Trigonal HfZrNbN2 from first principles

The starting structure is that of Hf3N2 (R-3m), with 1/3 of the Hf replaced by Zr and 1/3 of the Hf replaced by Nb in one ordered arrangement.

Method
Structure relaxed by r2SCAN in the program VASP. Also run on that structure: RPA@r2SCAN (VASP). Relaxed separately: the machine-learned potential PET-OMat-S.

Computing times, on virtual CPUs of a shared AMD EPYC server
Method | k-points | One run
r2SCAN (VASP) | 12×12×12 | not given
RPA@r2SCAN (VASP) | n/a | not given
PET-OMat-S | n/a | under 1 s on 1 CPU
PBEsol+DMFT (w2dynamics) | 14×14×14 | 13 min on 8 CPUs
One run is the wall time to compute the 5-atom cell from scratch, at fixed geometry with those k-points, plus any analysis of its bands, orbitals and charges, which differs between methods. The RPA's time for a cell covers about twenty starts of its program, on the primitive cell and several k-meshes, which count as one run. DMFT's k-points and times are for primitive cells, which can have fewer atoms, and one run covers its bands and all the iterations of its loop.

The RPA's numerical error is about 5 meV per atom in a crystal with a clear gap and 15 in one without, or at times three times that, so it doesn't resolve smaller differences. The density of states is a broadened average over interpolated bands, and can be 20% or more from the value at the Fermi level itself.

Structure
The crystal is trigonal (R3m). Its primitive cell in JSON:
{"lattice_angstrom": [[-3.1871, 0.0, 0.0], [1.5935, -2.7601, 0.0], [1.5935, 0.92, 7.6669]], "species": ["N", "N", "Zr", "Nb", "Hf"], "fractional": [[0.2171, 0.6085, 0.8256], [0.7848, 0.3924, 0.1772], [0.002, 0.001, 0.003], [0.5572, 0.7786, 0.3358], [0.4389, 0.2195, 0.6584]]}

Properties
Formation energy (eV/atom): r2SCAN gives −1.527, RPA@r2SCAN gives −1.388, PET-OMat-S gives −1.367
Volume per atom (Å³): r2SCAN gives 13.49, PET-OMat-S gives 13.70
Bulk modulus (GPa): PET-OMat-S gives 209
Density of states at E_F (states/eV per atom): r2SCAN gives 0.35

It has no band gap in r2SCAN, and the states at the Fermi level are mainly Nb d, Zr d and Hf d. Dynamical mean-field theory (PBEsol+DMFT in w2dynamics; U = 3.1 eV and J = 0.48 eV on Nb d; a static U of 6 eV on N p) describes the paramagnet at 600 K. Such results depend on U and J, and some true Mott insulators stay metals. The paramagnet is a Fermi liquid. It has a mass enhancement of 1.0 and no large unscreened d moment.

Stability
At 0 K, PET-OMat-S finds no imaginary vibration in a supercell of 80 atoms.